Computed properties of InGa5Al2N2P6 (Cm)

This crystal was derived from Ga3AlNAs3 (R3m; itself made from GaAs by substitution) by replacing As by P, then replacing 16.7% of the Ga by In in an ordered pattern.

Method
We optimised the atoms and lattice with plane-wave r2SCAN in VASP, keeping the symmetry. For comparison we relaxed it with PBEsol (VASP) and the machine-learned potential PET-OMAD-S.

Computing times, on virtual CPUs of a shared Intel Xeon server
Method | k-points | One run
r2SCAN (VASP) | 7×4×7 | 3.4 min on 16 CPUs
PBEsol (VASP) | 7×4×7 | 2.6 min on 12 CPUs
HSE06 (VASP) | 4×2×4 | 20 min on 16 CPUs
PET-OMAD-S | n/a | under 1 s on 1 CPU
One run is the wall time to compute the 16-atom cell from scratch, at fixed geometry with those k-points, plus any analysis of its bands, orbitals and charges, which differs between methods.

The formation energy's elemental references include orthorhombic P.

Structure
data_InGa5Al2N2P6
_symmetry_space_group_name_H-M 'Cm'
_symmetry_Int_Tables_number 8
_cell_length_a 24.654
_cell_length_b 3.738
_cell_length_c 6.517
_cell_angle_alpha 90
_cell_angle_beta 95.15
_cell_angle_gamma 90
loop_
_atom_site_label
_atom_site_fract_x
_atom_site_fract_y
_atom_site_fract_z
N1 0.1578 0 0.7135
N2 0.6559 0 0.2273
Al1 0.0068 0 0.0002
Al2 0.5044 0 0.5035
In1 0.3688 0 0.1238
Ga1 0.8713 0 0.6247
Ga2 0.2376 0 0.7419
Ga3 0.7353 0 0.2515
Ga4 0.1344 0 0.3798
Ga5 0.6363 0 0.8715
P1 0.4084 0 0.4834
P2 0.9116 0 0.9553
P3 0.2674 0 0.0897
P4 0.7749 0 0.592
P5 0.0381 0 0.3466
P6 0.541 0 0.8451

Stability
At 0 K, PET-OMAD-S finds no imaginary vibration in a supercell of 64 atoms. Its r2SCAN energy of mixing from Ga3AlNP3 and In3AlNP3 in the R3m structure is +28 meV/atom.

Properties
Method | Formation energy (eV/atom) | Volume per atom (Å³) | Bulk modulus (GPa)
r2SCAN | −0.366 | 18.69 | n/a
PBEsol | −0.261 | 18.57 | n/a
PET-OMAD-S | −0.265 | 18.52 | 88

It has no band gap in r2SCAN.